Relaxed structures: Mg2Cd3STe4

In Mg2Cd3STe4, a fraction x of the Mg atoms was replaced by Zn. Every composition used one cell of 20 atoms with 4 of these sites, and the atoms and the lattice relaxed.

Mg2Cd3STe4 (Imm2), relaxed in r2SCAN (VASP):
{"group": "Imm2", "cell": {"a": 4.516, "b": 22.603, "c": 6.312}, "sites": [["Cd", "2b", 0, 0.5, 0.0387], ["Cd", "4d", 0, 0.2992, 0.9885], ["Mg", "4d", 0, 0.0876, 0.9875], ["S", "2a", 0, 0, 0.7582], ["Te", "4d", 0, 0.1933, 0.7549], ["Te", "4d", 0, 0.4049, 0.7457]]}

Zn2Cd3STe4 (Cm), relaxed in r2SCAN (VASP):
{"group": "Cm", "cell": {"a": 7.628, "b": 22.031, "c": 4.406, "beta": 125.27}, "sites": [["Cd", "2a", 0.0425, 0.5, 0.043], ["Cd", "4b", 0.4848, 0.2008, 0.9857], ["S", "2a", 0.2708, 0.5, 0.7708], ["Te", "4b", 0.2305, 0.0944, 0.7298], ["Te", "4b", 0.2613, 0.3112, 0.7619], ["Zn", "4b", 0.4917, 0.4134, 0.9906]]}
